Relaxed structures: H4MnO2BrCl

A uniaxial stress strained H4MnO2BrCl along [010]. Positive strain is tensile. Indices refer to the conventional cell of the ordered crystal (Cm). The atoms and the rest of the lattice relaxed, so that the only stress is the imposed one.

H4MnO2BrCl (Cm), spin-polarized, relaxed in PBE (Quantum ESPRESSO):
{"group": "Cm", "cell": {"a": 8.388, "b": 8.827, "c": 3.857, "beta": 105.84}, "sites": [["Br", "2a", 0.2295, 0, 0.6166], ["Cl", "2a", 0.2754, 0.5, 0.371], ["H", "4b", 0.0916, 0.3055, 0.1446], ["H", "4b", 0.4125, 0.1879, 0.8652], ["Mn", "2a", 0.4885, 0.5, 0.9841], ["O", "4b", 0.4992, 0.2585, 0.0043]]}

H4MnO2BrCl (Cm), +0.5% uniaxial strain along [010], spin-polarized, relaxed in PBE (Quantum ESPRESSO):
{"group": "Cm", "cell": {"a": 8.354, "b": 8.865, "c": 3.854, "beta": 105.76}, "sites": [["Br", "2a", 0.2304, 0, 0.6159], ["Cl", "2a", 0.2747, 0.5, 0.3719], ["H", "4b", 0.0915, 0.3045, 0.1455], ["H", "4b", 0.4125, 0.1888, 0.8643], ["Mn", "2a", 0.4885, 0.5, 0.9842], ["O", "4b", 0.4991, 0.2592, 0.0041]]}

H4MnO2BrCl (Cm), +1% uniaxial strain along [010], spin-polarized, relaxed in PBE (Quantum ESPRESSO):
{"group": "Cm", "cell": {"a": 8.333, "b": 8.909, "c": 3.852, "beta": 105.88}, "sites": [["Br", "2a", 0.2311, 0, 0.6172], ["Cl", "2a", 0.2742, 0.5, 0.3713], ["H", "4b", 0.0916, 0.3035, 0.146], ["H", "4b", 0.4123, 0.1899, 0.8636], ["Mn", "2a", 0.4885, 0.5, 0.9847], ["O", "4b", 0.4991, 0.2601, 0.0038]]}

H4MnO2BrCl (Cm), +1.5% uniaxial strain along [010], spin-polarized, relaxed in PBE (Quantum ESPRESSO):
{"group": "Cm", "cell": {"a": 8.283, "b": 8.953, "c": 3.852, "beta": 105.75}, "sites": [["Br", "2a", 0.2324, 0, 0.6158], ["Cl", "2a", 0.2733, 0.5, 0.3731], ["H", "4b", 0.0914, 0.3024, 0.1474], ["H", "4b", 0.4124, 0.191, 0.8621], ["Mn", "2a", 0.4885, 0.5, 0.9852], ["O", "4b", 0.4991, 0.2609, 0.0035]]}

H4MnO2BrCl (Cm), +1.5% uniaxial strain along [010], other dimensions held, spin-polarized, relaxed in PBE (Quantum ESPRESSO):
{"group": "Cm", "cell": {"a": 8.427, "b": 8.953, "c": 3.856, "beta": 106.12}, "sites": [["Br", "2a", 0.2294, 0, 0.6219], ["Cl", "2a", 0.2767, 0.5, 0.3686], ["H", "4b", 0.0913, 0.3028, 0.1431], ["H", "4b", 0.4122, 0.1905, 0.8658], ["Mn", "2a", 0.4887, 0.5, 0.9857], ["O", "4b", 0.4991, 0.2604, 0.003]]}
